Ba2SiVO6 (P4/mmm)

Ba2SiVO6 was built from Sr2TiVO6 (P4/mmm; itself made from SrTiO3 by substitution) by replacing Sr by Ba, then replacing Ti by Hf, then replacing Hf by Si.

How was it computed?
We optimised the atoms and lattice with plane-wave PBE in GPAW, keeping the symmetry. For comparison we relaxed it with the machine-learned potential MACE-MPA-0 and PBEsol (VASP).

Computing times, on virtual CPUs of a shared server
Method | k-points | One run
PBE (GPAW) | 5×5×8 | 1.7 min on 8 CPUs
PBEsol (VASP) | 5×5×8 | not given
r2SCAN (VASP) | 5×5×8 | not given
MACE-MPA-0 | n/a | under 1 s on 1 CPU
One run is the wall time to compute the 10-atom cell from scratch, at fixed geometry with those k-points, plus any analysis of its bands, orbitals and charges, which differs between methods.

A machine-learned potential finds that this structure, once disturbed, distorts and gains at least 152 meV per atom. The density of states is a broadened average over interpolated bands, and can be 20% or more from the value at the Fermi level itself. In a related crystal, the spin moment per atom still moved on a denser k-mesh. PBE often misses the gap of magnetic compounds like this one. The spins were started parallel, and another order may lie lower.

Where are the atoms?
data_Ba2SiVO6
_symmetry_space_group_name_H-M 'P4/mmm'
_symmetry_Int_Tables_number 123
_cell_length_a 5.515
_cell_length_b 5.515
_cell_length_c 3.927
_cell_angle_alpha 90
_cell_angle_beta 90
_cell_angle_gamma 90
loop_
_atom_site_label
_atom_site_fract_x
_atom_site_fract_y
_atom_site_fract_z
O1 0 0 0
O2 0.2614 0.2614 0.5
O3 0.5 0.5 0
Si1 0.5 0.5 0.5
V1 0 0 0.5
Ba1 0 0.5 0

What does the calculation predict?
Method | Formation energy (eV/atom) | Spin moment per atom (μB) | Volume per atom (Å³) | Density of states at E_F (states/eV per atom)
PBE | −2.517 | 0.10 | 11.95 | 0.27
MACE-MPA-0 | n/a | n/a | 12.08 | n/a
PBEsol | −2.770 | 0.10 | 11.38 | 0.25

It has no band gap in PBE, and the states at the Fermi level are mainly V d.

What is known of its stability?
At 0 K, MACE-MPA-0 finds it unstable, with imaginary vibration at the zone centre (down to 335i cm⁻¹).